Relaxed structures: SiGe

Films of SiGe with (11-20) faces were cut to different thicknesses. Hydrogen caps every broken bond. The in-plane lattice was held at the bulk's, and all atoms relaxed.

The (11-20) surface of SiGe (P-3m1), 11.9 Å film, hydrogen-capped, relaxed in PBE (GPAW):
32
Lattice="6.5249 0 0 0 6.8429 0 0 0 25.3944" pbc="T T F"
H 0.037 1.925 6.411
H 6.488 4.918 6.411
H 3.44 1.786 6.662
H 3.085 5.057 6.662
Ge 0.458 1.137 7.697
Ge 6.067 5.706 7.697
Si 2.871 1.116 7.887
Si 3.653 5.727 7.887
Ge 6.082 2.275 9.687
Ge 0.443 4.567 9.687
Si 3.644 2.291 9.79
Si 2.881 4.552 9.79
Ge 0.443 1.147 11.693
Si 2.885 1.137 11.725
Si 3.639 5.706 11.725
Ge 6.082 5.696 11.693
Si 3.639 2.285 13.669
Ge 6.082 2.275 13.701
Ge 0.443 4.568 13.701
Si 2.885 4.558 13.669
Si 2.881 1.13 15.604
Si 3.644 5.713 15.604
Ge 0.443 1.146 15.707
Ge 6.082 5.697 15.707
Si 3.653 2.305 17.507
Si 2.871 4.538 17.507
Ge 6.067 2.285 17.697
Ge 0.458 4.558 17.697
H 3.085 1.635 18.732
H 3.44 5.208 18.732
H 6.488 1.496 18.984
H 0.037 5.346 18.984
